Crystal record: NbZnGa (P4/nmm)

The starting structure is a calculated one from the Alexandria database (agm003604504).

r2SCAN: meta-GGA DFT (our DFT code), gave the structure
PBEsol: plane-wave DFT (our DFT code), relaxed for itself
PET-OMAD-S: machine-learned potential, relaxed for itself

Computing times, on virtual CPUs of a shared AMD EPYC server
Method | k-points | One run
r2SCAN (our DFT code) | 9×9×5 | 30 s on 1 CPU
r2SCAN (VASP) | 9×9×5 | not given
PBEsol (our DFT code) | 9×9×5 | 15 s on 1 CPU
rMS-RPBEl (VASP) | 9×9×5 | not given
r2SCAN+SOC (our DFT code) | 9×9×5 | 57 s on 1 CPU
HSE06 (our DFT code) | 9×9×5 | 39 s on 4 CPUs
PET-OMAD-S | n/a | under 1 s on 1 CPU
PBEsol+DMFT (w2dynamics) | 10×10×6 | not given
One run is the wall time to compute the 6-atom cell from scratch, at fixed geometry with those k-points, plus any analysis of its bands, orbitals and charges, which differs between methods. DMFT's k-points and times are for primitive cells, which can have fewer atoms, and one run covers its bands and all the iterations of its loop.

The density of states is a broadened average over interpolated bands, and can be 20% or more from the value at the Fermi level itself.

The crystal is tetragonal (P4/nmm). Its primitive cell in JSON:
{"lattice_angstrom": [[3.6902, 0.0, 0.0], [0.0, 3.6902, 0.0], [0.0, 0.0, 6.8409]], "species": ["Zn", "Zn", "Ga", "Ga", "Nb", "Nb"], "fractional": [[0.0, 0.0, 0.0], [0.5, 0.5, 0.0], [0.5, 0.0, 0.7394], [0.0, 0.5, 0.2606], [0.5, 0.0, 0.3574], [0.0, 0.5, 0.6426]]}

Property | r2SCAN | PBEsol | PET-OMAD-S
Formation energy (eV/atom) | −0.260 | −0.239 | −0.224
Volume per atom (Å³) | 15.53 | 15.27 | 15.35
Bulk modulus (GPa) | n/a | 150 | 135
Density of states at E_F (states/eV per atom) | 0.21 | 0.23 | n/a
Shear modulus (GPa) | n/a | 76 | 39
Debye temperature from elasticity (K) | n/a | 404 | 294
Highest phonon at Γ (cm⁻¹) | n/a | 257 | 246

It has no band gap in r2SCAN, and the states at the Fermi level are mainly Nb d. It has none in HSE06 either. Dynamical mean-field theory (PBEsol+DMFT in w2dynamics; U = 3 eV and J = 0.48 eV on Nb d) describes the paramagnet at 600 K. Such results depend on U and J. The paramagnet is a Fermi liquid. It has a mass enhancement of 1.1 and no large unscreened d moment.

At 0 K, PBEsol finds no imaginary vibration at the zone centre.